Relaxed structures: Sr2CdO3

Hydrostatic pressure was applied to Sr2CdO3. The atoms and the lattice relaxed at each pressure.

Sr2CdO3 (I4/mmm), relaxed in PBEsol (our DFT code):
{"group": "I4/mmm", "cell": {"a": 3.556, "c": 14.727}, "sites": [["Cd", "2a", 0, 0, 0], ["O", "2b", 0, 0, 0.5], ["O", "4e", 0, 0, 0.1602], ["Sr", "4e", 0, 0, 0.3393]]}

Sr2CdO3 (I4/mmm), relaxed in AM05 (Quantum ESPRESSO):
{"group": "I4/mmm", "cell": {"a": 3.573, "c": 14.797}, "sites": [["Cd", "2a", 0, 0, 0], ["O", "2b", 0, 0, 0.5], ["O", "4e", 0, 0, 0.1602], ["Sr", "4e", 0, 0, 0.3396]]}

Sr2CdO3 (I4/mmm), relaxed in r2SCAN (our DFT code):
{"group": "I4/mmm", "cell": {"a": 3.577, "c": 14.829}, "sites": [["Cd", "2a", 0, 0, 0], ["O", "2b", 0, 0, 0.5], ["O", "4e", 0, 0, 0.1596], ["Sr", "4e", 0, 0, 0.3392]]}

Sr2CdO3 (I4/mmm), relaxed in LDA (SIESTA):
{"group": "I4/mmm", "cell": {"a": 3.52, "c": 14.614}, "sites": [["Cd", "2a", 0, 0, 0], ["O", "2b", 0, 0, 0.5], ["O", "4e", 0, 0, 0.1606], ["Sr", "4e", 0, 0, 0.3386]]}

Sr2CdO3 (I4/mmm), at 4 GPa, relaxed in PBEsol (our DFT code):
{"group": "I4/mmm", "cell": {"a": 3.511, "c": 14.564}, "sites": [["Cd", "2a", 0, 0, 0], ["O", "2b", 0, 0, 0.5], ["O", "4e", 0, 0, 0.1608], ["Sr", "4e", 0, 0, 0.3386]]}

Sr2CdO3 (I4/mmm), at 4 GPa, relaxed in AM05 (Quantum ESPRESSO):
{"group": "I4/mmm", "cell": {"a": 3.525, "c": 14.625}, "sites": [["Cd", "2a", 0, 0, 0], ["O", "2b", 0, 0, 0.5], ["O", "4e", 0, 0, 0.1609], ["Sr", "4e", 0, 0, 0.3388]]}

Sr2CdO3 (I4/mmm), at 4 GPa, relaxed in r2SCAN (our DFT code):
{"group": "I4/mmm", "cell": {"a": 3.532, "c": 14.666}, "sites": [["Cd", "2a", 0, 0, 0], ["O", "2b", 0, 0, 0.5], ["O", "4e", 0, 0, 0.1602], ["Sr", "4e", 0, 0, 0.3384]]}

Sr2CdO3 (I4/mmm), at 4 GPa, relaxed in LDA (SIESTA):
{"group": "I4/mmm", "cell": {"a": 3.481, "c": 14.469}, "sites": [["Cd", "2a", 0, 0, 0], ["O", "2b", 0, 0, 0.5], ["O", "4e", 0, 0, 0.161], ["Sr", "4e", 0, 0, 0.3381]]}

Sr2CdO3 (I4/mmm), at 8 GPa, relaxed in PBEsol (our DFT code):
{"group": "I4/mmm", "cell": {"a": 3.473, "c": 14.424}, "sites": [["Cd", "2a", 0, 0, 0], ["O", "2b", 0, 0, 0.5], ["O", "4e", 0, 0, 0.1612], ["Sr", "4e", 0, 0, 0.3381]]}

Sr2CdO3 (I4/mmm), at 8 GPa, relaxed in AM05 (Quantum ESPRESSO):
{"group": "I4/mmm", "cell": {"a": 3.486, "c": 14.479}, "sites": [["Cd", "2a", 0, 0, 0], ["O", "2b", 0, 0, 0.5], ["O", "4e", 0, 0, 0.1613], ["Sr", "4e", 0, 0, 0.3383]]}

Sr2CdO3 (I4/mmm), at 8 GPa, relaxed in r2SCAN (our DFT code):
{"group": "I4/mmm", "cell": {"a": 3.494, "c": 14.526}, "sites": [["Cd", "2a", 0, 0, 0], ["O", "2b", 0, 0, 0.5], ["O", "4e", 0, 0, 0.1606], ["Sr", "4e", 0, 0, 0.3379]]}

Sr2CdO3 (I4/mmm), at 8 GPa, relaxed in LDA (SIESTA):
{"group": "I4/mmm", "cell": {"a": 3.448, "c": 14.342}, "sites": [["Cd", "2a", 0, 0, 0], ["O", "2b", 0, 0, 0.5], ["O", "4e", 0, 0, 0.1613], ["Sr", "4e", 0, 0, 0.3377]]}

Sr2CdO3 (I4/mmm), at 16 GPa, relaxed in PBEsol (our DFT code):
{"group": "I4/mmm", "cell": {"a": 3.411, "c": 14.193}, "sites": [["Cd", "2a", 0, 0, 0], ["O", "2b", 0, 0, 0.5], ["O", "4e", 0, 0, 0.1616], ["Sr", "4e", 0, 0, 0.3374]]}

Sr2CdO3 (I4/mmm), at 16 GPa, relaxed in AM05 (Quantum ESPRESSO):
{"group": "I4/mmm", "cell": {"a": 3.422, "c": 14.24}, "sites": [["Cd", "2a", 0, 0, 0], ["O", "2b", 0, 0, 0.5], ["O", "4e", 0, 0, 0.1618], ["Sr", "4e", 0, 0, 0.3375]]}

Sr2CdO3 (I4/mmm), at 16 GPa, relaxed in r2SCAN (our DFT code):
{"group": "I4/mmm", "cell": {"a": 3.432, "c": 14.292}, "sites": [["Cd", "2a", 0, 0, 0], ["O", "2b", 0, 0, 0.5], ["O", "4e", 0, 0, 0.161], ["Sr", "4e", 0, 0, 0.3372]]}

Sr2CdO3 (I4/mmm), at 16 GPa, relaxed in LDA (SIESTA):
{"group": "I4/mmm", "cell": {"a": 3.393, "c": 14.132}, "sites": [["Cd", "2a", 0, 0, 0], ["O", "2b", 0, 0, 0.5], ["O", "4e", 0, 0, 0.1617], ["Sr", "4e", 0, 0, 0.3371]]}
